Relaxed structures: NbWSe4

Superlattices of NbWSe4 and NbWS4 were built with (0001) interfaces. Each has n planes of Se and then n of S, and n was varied. Each stands free: its atoms and lattice relaxed, so the two kinds of layer share one in-plane lattice. The two pure crystals are given unstrained, in the same structure.

NbWSe2S2 (P3m1), 2 + 2 superlattice, relaxed in PBE+D3(BJ) (VASP):
{"group": "P3m1", "cell": {"a": 3.287, "c": 12.338}, "sites": [["Nb", "1b", "1/3", "2/3", 0.5109], ["S", "1b", "1/3", "2/3", 0.8675], ["S", "1c", "2/3", "1/3", 0.6358], ["Se", "1b", "1/3", "2/3", 0.1273], ["Se", "1c", "2/3", "1/3", 0.3688], ["W", "1c", "2/3", "1/3", 0.9898]]}

NbWSe2S2 (P-6m2), 4 + 4 superlattice, relaxed in PBE+D3(BJ) (VASP):
{"group": "P-6m2", "cell": {"a": 3.285, "c": 24.702}, "sites": [["Nb", "2g", 0, 0, 0.2596], ["S", "2g", 0, 0, 0.4381], ["S", "2h", "1/3", "2/3", 0.3221], ["Se", "2g", 0, 0, 0.0682], ["Se", "2h", "1/3", "2/3", 0.1887], ["W", "1c", "1/3", "2/3", 0], ["W", "1d", "1/3", "2/3", 0.5]]}
